Monoclinic Li5InO4 from first principles

Li5InO4 was modelled from Li5AuO4 (C2/m) by replacing Au by In.

Method
The geometry is from r2SCAN (our DFT code, 500 eV cutoff) under symmetry constraints. Single-point runs followed with the hybrid HSE06 (VASP). Values from PBEsol (our DFT code) follow a separate relaxation.

Computing times, on virtual CPUs of a shared AMD EPYC server
Method | k-points | One run
r2SCAN (our DFT code) | 6×6×6 | 46 s on 1 CPU
PBEsol (our DFT code) | 6×6×6 | 20 s on 1 CPU
r2SCAN+D3(BJ) (our DFT code) | 6×6×6 | 93 s on 1 CPU
v2-sregTM (VASP) | 6×6×6 | not given
HSE06 (VASP) | 4×4×3 | not given
LC-ωPBE (our DFT code) | 4×4×3 | 42 s on 1 CPU
RPA@r2SCAN (VASP) | n/a | not given
HSE06+BSE (VASP) | 7×7×6 | not given
One run is the wall time to compute the 10-atom cell from scratch, at fixed geometry with those k-points, plus any analysis of its bands, orbitals and charges, which differs between methods. The time of a method with +BSE in its name includes its semilocal bands and screening, but not the run whose gap it borrows. The RPA's time for a cell covers about twenty starts of its program, on the primitive cell and several k-meshes, which count as one run.

Properties
Band gap (eV): r2SCAN gives 2.33, HSE06 gives 3.27, PBEsol gives 1.83
Formation energy (eV/atom): r2SCAN gives −1.879, PBEsol gives −1.756
Volume per atom (Å³): r2SCAN gives 10.60, PBEsol gives 10.62
Mean static permittivity: r2SCAN gives 7.7, PBEsol gives 8.2
Bulk modulus (GPa): PBEsol gives 75
Harmonic-mean electron mass (m_e): r2SCAN gives 0.555, PBEsol gives 0.525

In r2SCAN the gap is indirect; the valence edge is mainly O p. LC-ωPBE typically makes a semiconductor's gap 4.5 eV too wide. The hybrid LC-ωPBE in our DFT code disagrees on the band gap, giving 8.45 eV. The hybrid LC-ωPBE in the program VASP has no result, as it failed a test of convergence. Excitons were added by the Bethe-Salpeter equation (HSE06+BSE, in VASP), on r2SCAN bands moved rigidly to the gap of HSE06. In tests, such excitons' binding energies lay 10 to 90% above those of published calculations. The ions are held still. In a polar crystal their screening weakens the real binding, at times severalfold if it is well under 1 eV. The equation's k-mesh and limited bands can put its refractive index 5% off, or 10% near the absorption edge. HSE06's gap is often 1 to 3 eV too narrow in a wide-gap crystal, and about 1 eV in a thin film, which puts the excitons too low by as much, and an index up to 15% too high. In HSE06+BSE, the lowest direct exciton's binding energy is 1.01 eV, the lowest bright exciton's energy is 3.08 eV and the mean refractive index at 589 nm is 1.99. The binding energy counts from the smallest direct gap, and that exciton is dark or weak. The cohesive energies that follow leave out zero-point motion and spin-orbit coupling. Auxiliary-field quantum Monte Carlo (AFQMC, in our DFT code with VASP) gives a cohesive energy of 4.09 ± 0.07 eV/atom at the r2SCAN geometry, while PBEsol gives 4.22, r2SCAN gives 4.03, Hartree-Fock gives 2.54 and the RPA on Hartree-Fock's orbitals gives 3.72.

Stability
At 0 K, r2SCAN finds no imaginary vibration at the zone centre. The RPA's numerical error is about 5 meV per atom in a crystal with a clear gap and 15 in one without, or at times three times that, so it doesn't resolve smaller differences. In RPA@r2SCAN (VASP), at the r2SCAN geometry, this crystal's formation energy from the elements is −1.918 eV/atom.

Structure
data_Li5InO4
_symmetry_space_group_name_H-M 'C2/m'
_symmetry_Int_Tables_number 12
_cell_length_a 4.679
_cell_length_b 9.9
_cell_length_c 4.647
_cell_angle_alpha 90
_cell_angle_beta 100.13
_cell_angle_gamma 90
loop_
_atom_site_label
_atom_site_fract_x
_atom_site_fract_y
_atom_site_fract_z
Li1 0 0 0
Li2 0 0.2687 0
Li3 0 0.2192 0.5
O1 0.2532 0.1474 0.25
In1 0 0.5 0.5

Li has 4 O at 1.93 to 2.10 Å; In has 4 O at 2.08 Å.